PbHg2Zn2O5 (C2/m)

This crystal was built from MgCd2Zn2Te5 (C2/m; itself made from ZnTe by substitution) by replacing Te by O, then replacing Cd by Hg, then replacing Mg by Pb.

PBE: plane-wave DFT (VASP), gave the structure

Computing times, on virtual CPUs of a shared server
Method | k-points | One run
PBE (VASP) | 8×8×6 | 3.2 min on 6 CPUs
One run is the wall time to compute the 10-atom cell from scratch, at fixed geometry with those k-points, plus any analysis of its bands, orbitals and charges, which differs between methods.

A machine-learned potential finds that this structure, once disturbed, distorts and gains at least 103 meV per atom. Spin-orbit coupling is left out of the properties listed below, though the crystal holds Hg and Pb.

The crystal is monoclinic (C2/m). Its primitive cell in extended XYZ format, in Å:
10
Lattice="-0.049 2.5067 -5.1541 -0.049 -2.5067 -5.1541 -5.3332 0 5.1395" pbc="T T T"
Pb 0 0 0
Zn -2.233 0 -6.178
Zn -3.198 0 1.009
Hg -4.294 0 -2.116
Hg -1.137 0 -3.053
O -1.356 0 -7.965
O -4.076 0 2.796
O -2.343 0 -0.804
O -0.049 0 -5.154
O -3.088 0 -4.365

Zn has 6 O at 1.99 to 2.52 Å; Hg has 6 O at 2.35 to 2.55 Å; Pb has 6 O at 2.48 to 2.66 Å.

Property | PBE
Band gap (eV) | 0.11
Formation energy (eV/atom) | −0.683
Volume per atom (Å³) | 13.91

The machine-learned potential MACE-MPA-0 has no result, as it relaxes the crystal to another structure.